Relaxed structures from a DFT study of interstitial Al in Si (Fd-3m)

They can include metastable forms, forms that only their symmetry keeps from distorting, and reference structures, such as a clean host or a free molecule. Many lattices were held, and may come from another functional.

A supercell with the defect (1 Al and 64 Si atoms, charge +1), relaxed in r2SCAN:
65
Lattice="0 0 10.8796 0 -10.8796 0 10.8796 0 0" pbc="T T T"
Si 6.108 -10.21 0.693
Si 3.41 -7.471 0.693
Si 0.689 -4.749 0.693
Si 6.102 -4.744 0.678
Si 3.416 -2.057 0.678
Si 8.83 -2.051 0.693
Si 0.746 -10.267 0.751
Si 8.772 -7.413 0.751
Si 4.759 -8.84 2.046
Si 2.042 -6.117 2.047
Si 4.759 -3.4 2.048
Si 10.199 -3.4 2.046
Si 7.476 -0.683 2.047
Si 10.199 -8.84 2.08
Si 7.414 -6.055 2.109
Si 2.104 -0.745 2.109
Si 3.416 -10.194 3.421
Si 8.83 -10.21 3.415
Si 0.689 -7.471 3.415
Si 6.102 -7.487 3.421
Si 3.4 -4.759 3.405
Si 8.845 -4.744 3.421
Si 0.673 -2.057 3.421
Si 6.118 -2.042 3.405
Si 2.041 -8.84 4.764
Si 7.477 -8.84 4.764
Si 4.759 -6.116 4.764
Si 10.199 -6.118 4.764
Si 2.043 -3.4 4.764
Si 7.475 -3.4 4.764
Si 4.759 -0.685 4.764
Si 10.199 -0.682 4.764
Si 0.689 -10.209 6.113
Si 6.102 -10.194 6.107
Si 3.416 -7.486 6.107
Si 8.83 -7.471 6.113
Si 6.118 -4.759 6.122
Si 0.673 -4.743 6.107
Si 8.845 -2.057 6.107
Si 3.4 -2.042 6.122
Si 10.199 -8.84 7.448
Si 2.104 -6.055 7.419
Si 7.414 -0.745 7.419
Si 4.759 -8.84 7.482
Si 7.476 -6.118 7.481
Si 4.759 -3.4 7.479
Si 10.199 -3.4 7.482
Si 2.042 -0.683 7.481
Si 8.772 -10.268 8.776
Si 3.41 -10.209 8.834
Si 6.108 -7.471 8.834
Si 0.747 -7.413 8.776
Si 3.416 -4.743 8.85
Si 8.83 -4.749 8.834
Si 0.689 -2.051 8.834
Si 6.102 -2.057 8.85
Si 2.075 -8.84 10.204
Si 7.443 -8.84 10.204
Al 10.199 -8.84 10.203
Si 4.759 -6.118 10.204
Si 10.199 -6.085 10.204
Si 2.041 -3.4 10.204
Si 7.477 -3.4 10.203
Si 4.759 -0.682 10.204
Si 10.199 -0.716 10.204

A supercell with the defect (1 Al and 216 Si atoms, charge +1), relaxed in r2SCAN:
217
Lattice="0 0 16.3194 0 -16.3194 0 16.3194 0 0" pbc="T T T"
Si 11.543 -15.653 0.688
Si 6.123 -15.641 0.681
Si 3.418 -12.909 0.69
Si 8.836 -12.919 0.681
Si 14.214 -12.854 0.746
Si 0.693 -10.184 0.689
Si 6.122 -10.196 0.681
Si 11.538 -10.178 0.673
Si 3.404 -7.478 0.681
Si 8.835 -7.475 0.679
Si 14.279 -7.476 0.681
Si 0.681 -4.763 0.681
Si 6.125 -4.765 0.679
Si 11.556 -4.762 0.681
Si 3.421 -2.061 0.677
Si 14.269 -2.059 0.69
Si 8.837 -2.044 0.681
Si 0.752 -15.712 0.752
Si 4.768 -14.283 2.045
Si 10.192 -14.277 2.042
Si 2.045 -11.556 2.044
Si 7.478 -11.558 2.042
Si 4.761 -8.838 2.041
Si 10.188 -8.828 2.045
Si 15.637 -8.832 2.042
Si 2.042 -6.121 2.042
Si 7.479 -6.119 2.043
Si 12.918 -6.118 2.042
Si 4.771 -3.411 2.045
Si 10.198 -3.401 2.041
Si 15.643 -3.408 2.045
Si 7.48 -0.682 2.042
Si 12.916 -0.685 2.043
Si 15.642 -14.282 2.082
Si 12.853 -11.493 2.107
Si 2.111 -0.752 2.123
Si 14.271 -15.653 3.416
Si 3.426 -15.635 3.427
Si 8.838 -15.642 3.403
Si 0.693 -12.911 3.416
Si 6.122 -12.919 3.404
Si 11.538 -12.927 3.422
Si 3.404 -10.196 3.403
Si 8.836 -10.198 3.401
Si 14.287 -10.178 3.422
Si 0.682 -7.478 3.403
Si 6.12 -7.48 3.401
Si 11.558 -7.477 3.401
Si 3.402 -4.764 3.402
Si 8.839 -4.76 3.401
Si 14.279 -4.762 3.403
Si 0.676 -2.066 3.427
Si 6.123 -2.042 3.402
Si 11.556 -2.044 3.403
Si 2.044 -14.282 4.769
Si 7.479 -14.279 4.763
Si 12.917 -14.277 4.768
Si 4.761 -11.559 4.761
Si 10.188 -11.555 4.772
Si 15.637 -11.557 4.768
Si 2.04 -8.838 4.761
Si 7.478 -8.838 4.762
Si 12.915 -8.828 4.772
Si 4.761 -6.121 4.762
Si 10.198 -6.118 4.762
Si 15.639 -6.119 4.763
Si 2.045 -3.413 4.773
Si 7.481 -3.401 4.762
Si 12.919 -3.401 4.761
Si 4.773 -0.685 4.774
Si 10.198 -0.68 4.761
Si 15.642 -0.685 4.769
Si 0.681 -15.641 6.123
Si 6.126 -15.641 6.126
Si 11.557 -15.642 6.122
Si 3.404 -12.918 6.122
Si 8.835 -12.921 6.125
Si 14.279 -12.919 6.124
Si 0.682 -10.197 6.122
Si 6.12 -10.199 6.12
Si 11.558 -10.198 6.123
Si 3.401 -7.479 6.121
Si 8.839 -7.479 6.12
Si 14.28 -7.475 6.125
Si 0.681 -4.766 6.126
Si 6.12 -4.76 6.12
Si 11.559 -4.76 6.12
Si 3.402 -2.042 6.123
Si 8.839 -2.041 6.12
Si 14.278 -2.044 6.122
Si 4.762 -14.279 7.481
Si 10.197 -14.279 7.48
Si 15.639 -14.279 7.481
Si 2.042 -11.558 7.479
Si 7.479 -11.557 7.48
Si 12.918 -11.558 7.482
Si 4.761 -8.838 7.479
Si 10.198 -8.838 7.481
Si 15.639 -8.837 7.48
Si 2.041 -6.119 7.481
Si 7.479 -6.119 7.481
Si 12.917 -6.12 7.48
Si 4.761 -3.401 7.482
Si 10.198 -3.401 7.479
Si 15.639 -3.402 7.48
Si 2.041 -0.681 7.482
Si 7.479 -0.681 7.48
Si 12.918 -0.682 7.479
Si 3.403 -15.641 8.838
Si 8.834 -15.641 8.834
Si 14.278 -15.641 8.836
Si 0.681 -12.919 8.836
Si 6.125 -12.92 8.835
Si 11.556 -12.919 8.838
Si 3.402 -10.198 8.836
Si 8.839 -10.199 8.839
Si 14.279 -10.196 8.838
Si 0.681 -7.474 8.834
Si 6.12 -7.479 8.839
Si 11.559 -7.48 8.839
Si 3.401 -4.76 8.839
Si 8.839 -4.76 8.839
Si 14.28 -4.765 8.835
Si 0.681 -2.043 8.838
Si 6.12 -2.041 8.839
Si 11.558 -2.042 8.836
Si 2.042 -14.275 10.194
Si 7.479 -14.279 10.198
Si 12.914 -14.283 10.192
Si 4.771 -11.555 10.189
Si 10.198 -11.559 10.199
Si 15.643 -11.555 10.192
Si 2.045 -8.826 10.187
Si 7.481 -8.838 10.199
Si 12.919 -8.838 10.199
Si 4.761 -6.118 10.199
Si 10.198 -6.121 10.199
Si 15.639 -6.119 10.198
Si 2.04 -3.401 10.199
Si 7.477 -3.401 10.199
Si 12.915 -3.411 10.188
Si 4.76 -0.68 10.199
Si 10.186 -0.685 10.186
Si 15.635 -0.683 10.194
Si 0.69 -15.65 11.546
Si 11.533 -15.635 11.533
Si 3.421 -12.923 11.538
Si 14.269 -12.909 11.541
Si 0.676 -10.173 11.533
Si 14.283 -2.062 11.538
Si 6.121 -15.641 11.557
Si 8.837 -12.918 11.556
Si 6.123 -10.198 11.558
Si 11.556 -10.196 11.556
Si 3.402 -7.476 11.558
Si 8.839 -7.479 11.559
Si 14.278 -7.478 11.556
Si 0.681 -4.761 11.557
Si 6.12 -4.761 11.559
Si 11.558 -4.764 11.557
Si 3.403 -2.044 11.556
Si 8.836 -2.042 11.558
Si 2.111 -11.477 12.848
Si 12.837 -0.752 12.848
Si 4.765 -14.275 12.917
Si 10.191 -14.283 12.915
Si 15.637 -14.278 12.883
Si 7.48 -11.558 12.918
Si 12.916 -11.556 12.914
Si 4.773 -8.826 12.915
Si 10.198 -8.838 12.919
Si 15.642 -8.831 12.915
Si 2.041 -6.118 12.919
Si 7.479 -6.119 12.919
Si 12.917 -6.121 12.918
Si 4.76 -3.401 12.92
Si 10.186 -3.413 12.915
Si 15.635 -3.405 12.917
Si 2.043 -0.683 12.917
Si 7.477 -0.681 12.919
Si 14.207 -15.712 14.207
Si 0.752 -12.848 14.208
Si 3.413 -15.65 14.269
Si 8.836 -15.641 14.278
Si 6.123 -12.919 14.278
Si 11.543 -12.911 14.266
Si 3.426 -10.173 14.284
Si 8.838 -10.197 14.277
Si 14.271 -10.184 14.266
Si 0.681 -7.476 14.278
Si 6.126 -7.474 14.279
Si 11.557 -7.478 14.277
Si 3.403 -4.761 14.278
Si 8.834 -4.766 14.278
Si 14.278 -4.763 14.278
Si 0.69 -2.054 14.269
Si 11.533 -2.067 14.284
Si 6.121 -2.043 14.278
Si 2.076 -14.278 15.642
Si 7.479 -14.28 15.64
Si 12.878 -14.282 15.637
Al 15.645 -14.285 15.634
Si 4.768 -11.555 15.636
Si 10.192 -11.557 15.642
Si 15.642 -11.518 15.637
Si 2.044 -8.831 15.637
Si 7.479 -8.837 15.64
Si 12.917 -8.832 15.642
Si 4.762 -6.119 15.64
Si 10.197 -6.12 15.64
Si 15.639 -6.119 15.64
Si 2.042 -3.405 15.644
Si 7.479 -3.402 15.64
Si 12.914 -3.408 15.636
Si 4.765 -0.682 15.644
Si 10.191 -0.685 15.637
Si 15.637 -0.717 15.641

A supercell with the defect (1 Al and 64 Si atoms, charge +1), relaxed in HSE06 with r2SCAN's correction to the forces for the k-mesh:
65
Lattice="0 0 10.8634 0 -10.8634 0 10.8634 0 0" pbc="T T T"
Si 6.1 -10.195 0.688
Si 3.407 -7.46 0.688
Si 0.689 -4.743 0.688
Si 6.095 -4.737 0.672
Si 3.412 -2.055 0.673
Si 8.817 -2.05 0.688
Si 0.751 -10.257 0.75
Si 8.755 -7.398 0.75
Si 4.752 -8.826 2.04
Si 2.038 -6.107 2.041
Si 4.752 -3.394 2.042
Si 10.183 -3.394 2.04
Si 7.465 -0.681 2.041
Si 10.183 -8.825 2.075
Si 7.4 -6.043 2.106
Si 2.103 -0.745 2.107
Si 3.413 -10.178 3.412
Si 8.818 -10.195 3.406
Si 0.689 -7.46 3.405
Si 6.094 -7.476 3.411
Si 3.397 -4.753 3.395
Si 8.834 -4.737 3.411
Si 0.672 -2.056 3.412
Si 6.11 -2.039 3.395
Si 2.037 -8.826 4.755
Si 7.465 -8.826 4.754
Si 4.752 -6.106 4.754
Si 10.183 -6.108 4.754
Si 2.04 -3.394 4.754
Si 7.463 -3.394 4.754
Si 4.751 -0.683 4.754
Si 10.183 -0.68 4.755
Si 0.689 -10.195 6.099
Si 6.093 -10.179 6.093
Si 3.412 -7.476 6.093
Si 8.817 -7.46 6.099
Si 6.11 -4.753 6.109
Si 0.672 -4.736 6.093
Si 8.833 -2.055 6.093
Si 3.396 -2.039 6.11
Si 10.183 -8.826 7.433
Si 2.103 -6.041 7.403
Si 7.399 -0.746 7.402
Si 4.751 -8.826 7.468
Si 7.465 -6.107 7.468
Si 4.751 -3.394 7.465
Si 10.183 -3.393 7.468
Si 2.038 -0.68 7.468
Si 8.755 -10.258 8.754
Si 3.406 -10.195 8.817
Si 6.1 -7.46 8.816
Si 0.751 -7.398 8.755
Si 3.413 -4.736 8.833
Si 8.818 -4.743 8.816
Si 6.093 -2.056 8.833
Si 0.689 -2.049 8.817
Si 2.073 -8.825 10.186
Si 7.431 -8.826 10.186
Al 10.184 -8.827 10.184
Si 4.752 -6.108 10.186
Si 10.183 -6.073 10.186
Si 2.037 -3.393 10.186
Si 7.465 -3.394 10.186
Si 4.751 -0.68 10.186
Si 10.183 -0.715 10.186

A supercell with the defect (1 Al and 64 Si atoms, charge +1), relaxed in PBEsol with r2SCAN's correction to the forces for the k-mesh:
65
Lattice="0 0 10.8716 0 -10.8716 0 10.8716 0 0" pbc="T T T"
Si 6.106 -10.201 0.688
Si 3.407 -7.466 0.688
Si 0.688 -4.747 0.688
Si 6.097 -4.738 0.67
Si 3.417 -2.059 0.668
Si 8.825 -2.048 0.688
Si 0.754 -10.267 0.755
Si 8.759 -7.401 0.754
Si 4.755 -8.832 2.04
Si 2.039 -6.112 2.043
Si 4.755 -3.396 2.046
Si 10.19 -3.396 2.04
Si 7.47 -0.68 2.043
Si 10.191 -8.832 2.072
Si 7.399 -6.041 2.113
Si 2.109 -0.751 2.11
Si 3.416 -10.185 3.415
Si 8.825 -10.201 3.407
Si 0.688 -7.466 3.407
Si 6.096 -7.484 3.416
Si 3.399 -4.757 3.398
Si 8.843 -4.738 3.416
Si 0.671 -2.058 3.416
Si 6.115 -2.04 3.398
Si 2.036 -8.833 4.757
Si 7.473 -8.832 4.758
Si 4.755 -6.109 4.758
Si 10.191 -6.114 4.758
Si 2.042 -3.397 4.757
Si 7.467 -3.397 4.758
Si 4.755 -0.684 4.757
Si 10.191 -0.678 4.757
Si 0.689 -10.202 6.105
Si 6.097 -10.185 6.096
Si 3.417 -7.486 6.095
Si 8.825 -7.467 6.106
Si 6.115 -4.757 6.114
Si 0.671 -4.739 6.096
Si 8.844 -2.059 6.095
Si 3.399 -2.041 6.113
Si 10.191 -8.833 7.445
Si 2.11 -6.044 7.403
Si 7.402 -0.752 7.403
Si 4.756 -8.833 7.477
Si 7.47 -6.112 7.474
Si 4.755 -3.397 7.471
Si 10.191 -3.397 7.477
Si 2.04 -0.682 7.473
Si 8.757 -10.268 8.758
Si 3.407 -10.202 8.824
Si 6.106 -7.466 8.825
Si 0.755 -7.399 8.758
Si 3.417 -4.739 8.841
Si 8.825 -4.747 8.825
Si 6.097 -2.058 8.841
Si 0.689 -2.049 8.824
Si 2.068 -8.833 10.193
Si 7.44 -8.833 10.193
Al 10.193 -8.835 10.19
Si 4.755 -6.114 10.194
Si 10.191 -6.082 10.194
Si 2.036 -3.397 10.193
Si 7.473 -3.396 10.194
Si 4.756 -0.678 10.193
Si 10.191 -0.71 10.193
